Relaxed structures: MnFeGe2

Films of MnFeGe2 with (001) faces were cut to different thicknesses. Each has the bulk's composition, and bare surfaces. The in-plane lattice was held at the bulk's, and all atoms relaxed.

The (001) surface of MnFeGe2 (P21), 4.7 Å film, spin-polarized, relaxed in PBE:
8
Lattice="4.7091 0 0 0 4.7136 0 0 0 16.8517" pbc="T T F"
Ge 0.64 0.511 6.886
Ge 2.963 1.835 7.026
Fe 2.926 4.16 7.544
Mn 0.522 2.921 7.593
Mn 4.253 0.565 9.258
Fe 1.849 1.803 9.308
Ge 1.813 4.192 9.826
Ge 4.135 2.867 9.965

The (001) surface of MnFeGe2 (P21), 9.4 Å film, spin-polarized, relaxed in PBE:
16
Lattice="4.7091 0 0 0 4.7136 0 0 0 21.5657" pbc="T T F"
Ge 3.717 1.836 6.315
Fe 3.462 4.192 6.826
Ge 1.426 0.641 7.482
Mn 0.735 2.973 7.916
Ge 3.136 3.022 8.885
Mn 4.117 0.631 8.953
Fe 1.725 1.63 10.168
Ge 0.835 3.93 10.33
Ge 3.974 1.573 11.236
Fe 3.084 3.986 11.398
Mn 0.692 2.988 12.613
Ge 1.673 0.665 12.681
Mn 4.073 0.616 13.65
Ge 3.383 2.997 14.084
Fe 1.347 1.835 14.74
Ge 1.091 4.193 15.25

The (001) surface of MnFeGe2 (P21), 14.1 Å film, spin-polarized, relaxed in PBE:
24
Lattice="4.7091 0 0 0 4.7136 0 0 0 26.2797" pbc="T T F"
Ge 3.666 1.855 6.312
Fe 3.447 4.207 6.826
Ge 1.376 0.632 7.411
Mn 0.731 2.969 7.909
Mn 4.118 0.661 8.934
Ge 3.125 3.046 8.886
Fe 1.726 1.653 10.201
Ge 0.817 3.955 10.322
Ge 3.999 1.586 11.217
Fe 3.048 4.051 11.34
Mn 0.706 2.966 12.598
Ge 1.676 0.701 12.695
Ge 3.166 3.057 13.585
Mn 4.136 0.609 13.682
Fe 1.794 1.695 14.94
Ge 0.843 3.942 15.063
Ge 4.025 1.599 15.957
Fe 3.115 4.009 16.079
Mn 0.724 3.018 17.346
Ge 1.716 0.689 17.394
Mn 4.111 0.612 18.37
Ge 3.465 2.989 18.869
Fe 1.395 1.85 19.454
Ge 1.175 4.212 19.968
